Relaxed structures: Na2Te

A uniaxial stress strained Na2Te along [110]. Positive strain is tensile. The atoms and the rest of the lattice relaxed, so that the only stress is the imposed one.

Na2Te (Fm-3m), relaxed in rev-vdW-DF2 (VASP):
{"group": "Fm-3m", "cell": {"a": 7.261}, "sites": [["Na", "8c", 0.25, 0.25, 0.25], ["Te", "4a", 0, 0, 0]]}

Na2Te (Fm-3m), relaxed in SCAN (VASP):
{"group": "Fm-3m", "cell": {"a": 7.258}, "sites": [["Na", "8c", 0.25, 0.25, 0.25], ["Te", "4a", 0, 0, 0]]}

Na2Te (Fm-3m), -1.6% uniaxial strain along [110], relaxed in PBEsol (Quantum ESPRESSO):
{"group": "Immm", "cell": {"a": 5.038, "b": 5.136, "c": 7.28}, "sites": [["Na", "4j", 0, 0.5, 0.2484], ["Te", "2a", 0, 0, 0]]}

Na2Te (Fm-3m), -1.6% uniaxial strain along [110], relaxed in rev-vdW-DF2 (VASP):
{"group": "Immm", "cell": {"a": 5.052, "b": 5.15, "c": 7.299}, "sites": [["Na", "4j", 0, 0.5, 0.2481], ["Te", "2a", 0, 0, 0]]}

Na2Te (Fm-3m), -1.6% uniaxial strain along [110], relaxed in SCAN (VASP):
{"group": "Immm", "cell": {"a": 5.05, "b": 5.155, "c": 7.251}, "sites": [["Na", "4j", 0, 0.5, 0.2465], ["Te", "2a", 0, 0, 0]]}

Na2Te (Fm-3m), -1.6% uniaxial strain along [110], relaxed in PBE (CP2K):
{"group": "Immm", "cell": {"a": 5.128, "b": 5.226, "c": 7.406}, "sites": [["Na", "4j", 0, 0.5, 0.2495], ["Te", "2a", 0, 0, 0]]}

Na2Te (Fm-3m), -0.8% uniaxial strain along [110], relaxed in PBEsol (Quantum ESPRESSO):
{"group": "Immm", "cell": {"a": 5.079, "b": 5.128, "c": 7.26}, "sites": [["Na", "4j", 0, 0.5, 0.2492], ["Te", "2a", 0, 0, 0]]}

Na2Te (Fm-3m), -0.8% uniaxial strain along [110], relaxed in rev-vdW-DF2 (VASP):
{"group": "Immm", "cell": {"a": 5.093, "b": 5.142, "c": 7.28}, "sites": [["Na", "4j", 0, 0.5, 0.2491], ["Te", "2a", 0, 0, 0]]}

Na2Te (Fm-3m), -0.8% uniaxial strain along [110], relaxed in SCAN (VASP):
{"group": "Immm", "cell": {"a": 5.091, "b": 5.139, "c": 7.271}, "sites": [["Na", "4j", 0, 0.5, 0.2498], ["Te", "2a", 0, 0, 0]]}

Na2Te (Fm-3m), -0.8% uniaxial strain along [110], relaxed in PBE (CP2K):
{"group": "Immm", "cell": {"a": 5.17, "b": 5.218, "c": 7.388}, "sites": [["Na", "4j", 0, 0.5, 0.2498], ["Te", "2a", 0, 0, 0]]}

Na2Te (Fm-3m), +0.8% uniaxial strain along [110], relaxed in PBEsol (Quantum ESPRESSO):
{"group": "Immm", "cell": {"a": 5.113, "b": 5.161, "c": 7.222}, "sites": [["Na", "4j", 0, 0.5, 0.2493], ["Te", "2a", 0, 0, 0]]}

Na2Te (Fm-3m), +0.8% uniaxial strain along [110], relaxed in rev-vdW-DF2 (VASP):
{"group": "Immm", "cell": {"a": 5.127, "b": 5.176, "c": 7.244}, "sites": [["Na", "4j", 0, 0.5, 0.2491], ["Te", "2a", 0, 0, 0]]}

Na2Te (Fm-3m), +0.8% uniaxial strain along [110], relaxed in SCAN (VASP):
{"group": "Immm", "cell": {"a": 5.123, "b": 5.173, "c": 7.24}, "sites": [["Na", "4j", 0, 0.5, 0.2499], ["Te", "2a", 0, 0, 0]]}

Na2Te (Fm-3m), +0.8% uniaxial strain along [110], relaxed in PBE (CP2K):
{"group": "Immm", "cell": {"a": 5.204, "b": 5.254, "c": 7.352}, "sites": [["Na", "4j", 0, 0.5, 0.2497], ["Te", "2a", 0, 0, 0]]}

Na2Te (Fm-3m), +1.6% uniaxial strain along [110], relaxed in PBEsol (Quantum ESPRESSO):
{"group": "Immm", "cell": {"a": 5.105, "b": 5.202, "c": 7.205}, "sites": [["Na", "4j", 0, 0.5, 0.2486], ["Te", "2a", 0, 0, 0]]}

Na2Te (Fm-3m), +1.6% uniaxial strain along [110], relaxed in rev-vdW-DF2 (VASP):
{"group": "Immm", "cell": {"a": 5.12, "b": 5.217, "c": 7.227}, "sites": [["Na", "4j", 0, 0.5, 0.2483], ["Te", "2a", 0, 0, 0]]}

Na2Te (Fm-3m), +1.6% uniaxial strain along [110], relaxed in SCAN (VASP):
{"group": "Immm", "cell": {"a": 5.117, "b": 5.214, "c": 7.219}, "sites": [["Na", "4j", 0, 0.5, 0.2496], ["Te", "2a", 0, 0, 0]]}

Na2Te (Fm-3m), +1.6% uniaxial strain along [110], relaxed in PBE (CP2K):
{"group": "Immm", "cell": {"a": 5.194, "b": 5.295, "c": 7.339}, "sites": [["Na", "4j", 0, 0.5, 0.2491], ["Te", "2a", 0, 0, 0]]}

Na2Te (Fm-3m), +1.6% uniaxial strain along [110], other dimensions held, relaxed in PBEsol (Quantum ESPRESSO):
{"group": "Immm", "cell": {"a": 5.12, "b": 5.202, "c": 7.241}, "sites": [["Na", "4j", 0, 0.5, 0.2489], ["Te", "2a", 0, 0, 0]]}

Na2Te (Fm-3m), +1.6% uniaxial strain along [110], other dimensions held, relaxed in rev-vdW-DF2 (VASP):
{"group": "Immm", "cell": {"a": 5.134, "b": 5.217, "c": 7.261}, "sites": [["Na", "4j", 0, 0.5, 0.2486], ["Te", "2a", 0, 0, 0]]}

Na2Te (Fm-3m), +1.6% uniaxial strain along [110], other dimensions held, relaxed in SCAN (VASP):
{"group": "Immm", "cell": {"a": 5.132, "b": 5.214, "c": 7.258}, "sites": [["Na", "4j", 0, 0.5, 0.2495], ["Te", "2a", 0, 0, 0]]}

Na2Te (Fm-3m), +1.6% uniaxial strain along [110], other dimensions held, relaxed in PBE (CP2K):
{"group": "Immm", "cell": {"a": 5.212, "b": 5.295, "c": 7.371}, "sites": [["Na", "4j", 0, 0.5, 0.2493], ["Te", "2a", 0, 0, 0]]}
